Relaxed structures: Rb2KAg3Sb2

One point defect at a time was put into Rb2KAg3Sb2: Rb-on-K antisite; K-on-Rb antisite; K-on-Ag antisite. The perfect cell has 32 atoms. Its lattice was held, and the atoms relaxed.

Rb2KAg3Sb2 (R-3m), relaxed in LDA (SIESTA):
{"group": "R-3m", "cell": {"a": 6.095, "c": 22.27}, "sites": [["Ag", "9d", 0, 0.5, 0.5], ["K", "3a", 0, 0, 0], ["Rb", "6c", 0, 0, 0.415], ["Sb", "6c", 0, 0, 0.2585]]}

A neutral Rb-on-K antisite in Rb2KAg3Sb2 (R-3m), 32-atom cell, relaxed in r2SCAN (VASP):
{"group": "R-3m", "cell": {"a": 12.715, "c": 22.91}, "sites": [["Ag", "18g", 0, 0.2489, 0.5], ["Ag", "18h", 0.0838, 0.1675, 0.1667], ["K", "9e", 0, 0.5, 0], ["Rb", "3a", 0, 0, 0], ["Rb", "6c", 0, 0, 0.4127], ["Rb", "18h", 0.0002, 0.5001, 0.4132], ["Sb", "6c", 0, 0, 0.2534], ["Sb", "18h", 0.0008, 0.5004, 0.2539]]}

A neutral Rb-on-K antisite in Rb2KAg3Sb2 (R-3m), 32-atom cell, relaxed in PBEsol (VASP):
{"group": "R-3m", "cell": {"a": 12.527, "c": 22.612}, "sites": [["Ag", "18g", 0, 0.2491, 0.5], ["Ag", "18h", 0.0837, 0.1674, 0.1667], ["K", "9e", 0, 0.5, 0], ["Rb", "3a", 0, 0, 0], ["Rb", "6c", 0, 0, 0.4131], ["Rb", "18h", 0.0002, 0.5001, 0.4135], ["Sb", "6c", 0, 0, 0.2544], ["Sb", "18h", 0.0007, 0.5004, 0.2548]]}

A neutral Rb-on-K antisite in Rb2KAg3Sb2 (R-3m), 32-atom cell, relaxed in LDA (SIESTA):
{"group": "R-3m", "cell": {"a": 12.191, "c": 22.27}, "sites": [["Ag", "18g", 0, 0.2492, 0.5], ["Ag", "18h", 0.0836, 0.1672, 0.1666], ["K", "9e", 0, 0.5, 0], ["Rb", "3a", 0, 0, 0], ["Rb", "6c", 0, 0, 0.4147], ["Rb", "18h", 0.0001, 0.5001, 0.4152], ["Sb", "6c", 0, 0, 0.2582], ["Sb", "18h", 0.0008, 0.5004, 0.2585]]}

A neutral K-on-Rb antisite in Rb2KAg3Sb2 (R-3m), 32-atom cell, relaxed in r2SCAN (VASP):
{"group": "R3m", "cell": {"a": 12.715, "c": 22.91}, "sites": [["Ag", "9b", 0.0872, 0.1745, 0.6671], ["Ag", "9b", 0.1661, 0.083, 0.3338], ["Ag", "18c", 0.0031, 0.2489, 0.9999], ["K", "3a", 0, 0, 0.494], ["K", "3a", 0, 0, 0.9098], ["K", "9b", 0.167, 0.334, 0.8352], ["Rb", "3a", 0, 0, 0.0865], ["Rb", "9b", 0.1675, 0.335, 0.4203], ["Rb", "9b", 0.1679, 0.3358, 0.2473], ["Sb", "3a", 0, 0, 0.2463], ["Sb", "3a", 0, 0, 0.7505], ["Sb", "9b", 0.1675, 0.3349, 0.0883], ["Sb", "9b", 0.1706, 0.3412, 0.5792]]}

A neutral K-on-Rb antisite in Rb2KAg3Sb2 (R-3m), 32-atom cell, relaxed in PBEsol (VASP):
{"group": "R3m", "cell": {"a": 12.527, "c": 22.612}, "sites": [["Ag", "9b", 0.0862, 0.1725, 0.1668], ["Ag", "9b", 0.1662, 0.0831, 0.8338], ["Ag", "18c", 0.0022, 0.2488, 0.4999], ["K", "3a", 0, 0, 0.4115], ["K", "3a", 0, 0, 0.9956], ["K", "9b", 0.1667, 0.3334, 0.3349], ["Rb", "3a", 0, 0, 0.5866], ["Rb", "9b", 0.1673, 0.3346, 0.9199], ["Rb", "9b", 0.1676, 0.3351, 0.7473], ["Sb", "3a", 0, 0, 0.2522], ["Sb", "3a", 0, 0, 0.7455], ["Sb", "9b", 0.1672, 0.3345, 0.5889], ["Sb", "9b", 0.1699, 0.3397, 0.0783]]}

A neutral K-on-Rb antisite in Rb2KAg3Sb2 (R-3m), 32-atom cell, relaxed in LDA (SIESTA):
{"group": "R3m", "cell": {"a": 12.191, "c": 22.27}, "sites": [["Ag", "9b", 0.085, 0.17, 0.1663], ["Ag", "9b", 0.1665, 0.0832, 0.8338], ["Ag", "18c", 0.0015, 0.2485, 0.5], ["K", "3a", 0, 0, 0.4128], ["K", "3a", 0, 0, 0.9976], ["K", "9b", 0.0003, 0.5002, 0.0008], ["Rb", "3a", 0, 0, 0.5852], ["Rb", "9b", 0.167, 0.3339, 0.9183], ["Rb", "9b", 0.1672, 0.3344, 0.7488], ["Sb", "3a", 0, 0, 0.2568], ["Sb", "3a", 0, 0, 0.7418], ["Sb", "9b", 0.1671, 0.3341, 0.5926], ["Sb", "9b", 0.1696, 0.3392, 0.0746]]}

A neutral K-on-Ag antisite in Rb2KAg3Sb2 (R-3m), 32-atom cell, relaxed in r2SCAN (VASP):
{"group": "C2/m", "cell": {"a": 16.946, "b": 12.715, "c": 10.593, "beta": 110.46}, "sites": [["Ag", "2a", 0, 0, 0], ["Ag", "4f", 0.25, 0.25, 0.5], ["Ag", "8j", 0.1178, 0.1301, 0.2432], ["Ag", "8j", 0.1216, 0.374, 0.2771], ["K", "2b", 0, 0.5, 0], ["K", "4h", 0, 0.2636, 0.5], ["K", "4i", 0.2302, 0, 0.0009], ["Rb", "4i", 0.1623, 0, 0.5841], ["Rb", "4i", 0.1784, 0.5, 0.6066], ["Rb", "8j", 0.0887, 0.2542, 0.8995], ["Sb", "4i", 0.0001, 0.5, 0.6977], ["Sb", "4i", 0.0066, 0, 0.7477], ["Sb", "8j", 0.2452, 0.2569, 0.2398]]}

A neutral K-on-Ag antisite in Rb2KAg3Sb2 (R-3m), 32-atom cell, relaxed in PBEsol (VASP):
{"group": "C2/m", "cell": {"a": 16.72, "b": 12.527, "c": 10.446, "beta": 110.55}, "sites": [["Ag", "2a", 0, 0, 0], ["Ag", "4f", 0.25, 0.25, 0.5], ["Ag", "8j", 0.118, 0.1302, 0.2433], ["Ag", "8j", 0.1222, 0.3739, 0.2787], ["K", "2b", 0, 0.5, 0], ["K", "4h", 0, 0.2611, 0.5], ["K", "4i", 0.2304, 0, 0.0004], ["Rb", "4i", 0.1627, 0, 0.584], ["Rb", "4i", 0.1791, 0.5, 0.608], ["Rb", "8j", 0.0882, 0.2544, 0.8999], ["Sb", "4i", 0.0001, 0.5, 0.6946], ["Sb", "4i", 0.0072, 0, 0.7465], ["Sb", "8j", 0.2462, 0.2573, 0.2388]]}

A neutral K-on-Ag antisite in Rb2KAg3Sb2 (R-3m), 32-atom cell, relaxed in LDA (SIESTA):
{"group": "C2/m", "cell": {"a": 16.43, "b": 12.191, "c": 10.229, "beta": 111.16}, "sites": [["Ag", "2a", 0, 0, 0], ["Ag", "4f", 0.25, 0.25, 0.5], ["Ag", "8j", 0.119, 0.1292, 0.2444], ["Ag", "8j", 0.1223, 0.374, 0.2775], ["K", "2b", 0, 0.5, 0], ["K", "4h", 0, 0.2567, 0.5], ["K", "4i", 0.2336, 0, 0.0024], ["Rb", "4i", 0.1646, 0, 0.5829], ["Rb", "4i", 0.1803, 0.5, 0.6053], ["Rb", "8j", 0.086, 0.2544, 0.9018], ["Sb", "4i", 0.0041, 0.5, 0.6948], ["Sb", "4i", 0.0106, 0, 0.7422], ["Sb", "8j", 0.2499, 0.2425, 0.7655]]}
